Relaxed structures: TlInF3

Films of TlInF3 with (110) faces were cut to different thicknesses. Each has the bulk's composition, and bare surfaces. Indices refer to the conventional cell of the ordered crystal (C2/m). The in-plane lattice was held at the bulk's, and all atoms relaxed.

The (110) surface of TlInF3 (C2/m), 4.2 Å film, relaxed in r2SCAN:
10
Lattice="5.7506 0.0237 0 -1.8486 7.7203 0 0 0 16.5982" pbc="T T F"
F -0.291 6.594 6.429
Tl 3.691 4.779 6.658
F 2.718 1.559 7.474
F -0.584 3.125 7.72
In -0.612 7.723 8.088
In 4.519 1.228 8.511
F -1.26 5.802 8.878
F 1.189 7.391 9.125
Tl 0.216 4.172 9.94
F 4.199 2.357 10.169

The (110) surface of TlInF3 (C2/m), 4.2 Å film, relaxed in PBEsol:
10
Lattice="5.6942 0.0001 0 -1.8624 7.7903 0 0 0 16.5982" pbc="T T F"
F -0.318 6.688 6.384
Tl 3.74 4.769 6.594
F 2.702 1.548 7.452
F -0.54 3.15 7.775
In -0.648 7.788 8.066
In 4.479 1.218 8.532
F -1.322 5.857 8.823
F 1.129 7.459 9.146
Tl 0.091 4.238 10.004
F 4.15 2.319 10.214

The (110) surface of TlInF3 (C2/m), 12.5 Å film, relaxed in r2SCAN:
30
Lattice="5.7506 0.0237 0 -1.8486 7.7203 0 0 0 24.9584" pbc="T T F"
F -0.427 6.501 6.651
Tl 3.45 4.922 6.763
F 4.911 3.142 7.62
F 2.566 1.545 7.778
In 4.538 1.156 8.366
In -0.582 7.621 8.4
F 1.394 6.998 8.845
F -1.279 5.663 9.075
Tl 0.693 4.133 9.422
F 4.165 2.099 10.204
F 1.267 0.267 10.594
Tl 3.171 6.075 11.266
F -0.7 4.375 11.679
F 2.523 3.057 12.245
In 4.518 2.407 12.366
In 1.248 1.237 12.592
F 3.243 0.587 12.714
F -1.133 6.965 13.28
Tl 0.746 5.289 13.692
F 4.499 3.376 14.365
F 1.601 1.545 14.755
Tl 3.225 7.231 15.536
F -0.555 5.678 15.884
F 2.523 4.366 16.113
In 1.227 2.487 16.593
In 4.5 3.743 16.558
F 3.199 2.099 17.18
F 0.855 0.502 17.338
Tl 0.467 6.442 18.196
F 4.344 4.863 18.307

The (110) surface of TlInF3 (C2/m), 12.5 Å film, relaxed in PBEsol:
30
Lattice="5.6942 0.0001 0 -1.8624 7.7903 0 0 0 24.9584" pbc="T T F"
F -0.52 6.597 6.607
Tl 3.388 4.918 6.754
F 4.888 3.139 7.56
F 2.51 1.565 7.778
In 4.484 1.176 8.359
In -0.642 7.684 8.382
F 1.328 7.071 8.843
F -1.333 5.709 9.043
Tl 0.639 4.192 9.41
F 4.154 2.184 10.179
F 1.155 0.235 10.597
Tl 3.111 6.096 11.261
F -0.679 4.428 11.682
F 2.481 3.069 12.278
In 4.478 2.429 12.36
In 1.216 1.22 12.598
F 3.214 0.58 12.681
F -1.183 7.012 13.276
Tl 0.721 5.343 13.697
F 4.539 3.414 14.361
F 1.54 1.466 14.779
Tl 3.192 7.248 15.548
F -0.53 5.73 15.915
F 2.504 4.369 16.115
In 1.21 2.474 16.6
In 4.474 3.755 16.576
F 3.184 2.085 17.18
F 0.806 0.511 17.398
Tl 0.444 6.522 18.204
F 4.352 4.843 18.351

The (110) surface of TlInF3 (C2/m), 16.7 Å film, relaxed in r2SCAN:
40
Lattice="5.7506 0.0237 0 -1.8486 7.7203 0 0 0 29.1385" pbc="T T F"
F -0.434 6.488 6.683
Tl 3.424 4.935 6.784
F 4.882 3.15 7.629
F 2.55 1.542 7.774
In 4.522 1.157 8.366
In -0.597 7.628 8.42
F 1.379 7.004 8.868
F -1.304 5.675 9.107
Tl 0.676 4.138 9.417
F 4.144 2.095 10.207
F 1.253 0.312 10.596
Tl 3.14 6.043 11.283
F -0.701 4.369 11.675
F 2.483 3.049 12.222
In 4.491 2.405 12.361
In 1.222 1.236 12.618
F 3.22 0.608 12.775
F -1.094 6.915 13.207
Tl 0.688 5.213 13.754
F 4.37 3.428 14.306
F 1.401 1.423 14.832
Tl 3.234 7.358 15.384
F -0.735 5.633 15.931
F 2.55 4.243 16.363
In 4.549 3.615 16.52
In 1.28 2.445 16.778
F 3.287 1.802 16.917
F 0.721 0.458 17.463
Tl 0.782 6.528 17.855
F 4.518 4.539 18.543
F 1.627 2.755 18.931
Tl 5.095 0.713 19.722
F -0.525 6.872 20.032
F 2.543 5.567 20.271
In 4.519 4.943 20.719
In 1.249 3.693 20.772
F 3.221 3.309 21.364
F 0.888 1.701 21.509
Tl 0.498 7.635 22.354
F -1.395 6.059 22.456

The (110) surface of TlInF3 (C2/m), 16.7 Å film, relaxed in PBEsol:
40
Lattice="5.6942 0.0001 0 -1.8624 7.7903 0 0 0 29.1385" pbc="T T F"
F -0.513 6.599 6.626
Tl 3.381 4.938 6.76
F 4.875 3.153 7.559
F 2.503 1.57 7.764
In 4.476 1.185 8.351
In -0.647 7.699 8.394
F 1.322 7.088 8.862
F -1.345 5.727 9.059
Tl 0.63 4.199 9.405
F 4.13 2.189 10.171
F 1.14 0.276 10.597
Tl 3.082 6.086 11.256
F -0.692 4.432 11.669
F 2.432 3.067 12.231
In 4.439 2.436 12.346
In 1.179 1.231 12.618
F 3.18 0.61 12.751
F -1.159 6.978 13.209
Tl 0.658 5.291 13.732
F 4.378 3.471 14.298
F 1.317 1.395 14.841
Tl 3.174 7.366 15.407
F -0.703 5.678 15.93
F 2.514 4.256 16.388
In 4.515 3.635 16.52
In 1.255 2.43 16.792
F 3.262 1.799 16.908
F 0.692 0.434 17.469
Tl 0.75 6.57 17.882
F 4.555 4.59 18.542
F 1.564 2.677 18.968
Tl 5.064 0.667 19.733
F -0.517 6.929 20.079
F 2.51 5.568 20.277
In 4.479 4.957 20.745
In 1.218 3.681 20.788
F 3.191 3.296 21.374
F 0.819 1.713 21.58
Tl 0.451 7.718 22.378
F -1.35 6.057 22.512
